Relaxed structures: InAlSb2

In InAlSb2, every Sb atom was replaced by N, P or Bi. Each began in the structure of InAlSb2, and the atoms and the lattice relaxed within its symmetry.

InAlSb2 (R-3m), unstable to distortion according to a learned potential, relaxed in PBE (VASP):
{"group": "R-3m", "cell": {"a": 4.162, "c": 21.228}, "sites": [["Al", "3a", 0, 0, 0], ["In", "3b", 0, 0, 0.5], ["Sb", "6c", 0, 0, 0.2597]]}

InAlP2 (R-3m), relaxed in PBE (VASP):
{"group": "R-3m", "cell": {"a": 3.755, "c": 18.408}, "sites": [["Al", "3a", 0, 0, 0], ["In", "3b", 0, 0, 0.5], ["P", "6c", 0, 0, 0.2601]]}

InAlBi2 (R-3m), relaxed in PBE (VASP):
{"group": "R-3m", "cell": {"a": 4.265, "c": 22.263}, "sites": [["Al", "3a", 0, 0, 0], ["Bi", "6c", 0, 0, 0.2603], ["In", "3b", 0, 0, 0.5]]}

InAlBi2 (R-3m), held on the lattice of InAlSb2, relaxed in PBE (VASP):
{"group": "R-3m", "cell": {"a": 4.162, "c": 21.228}, "sites": [["Al", "3a", 0, 0, 0], ["Bi", "6c", 0, 0, 0.2587], ["In", "3b", 0, 0, 0.5]]}
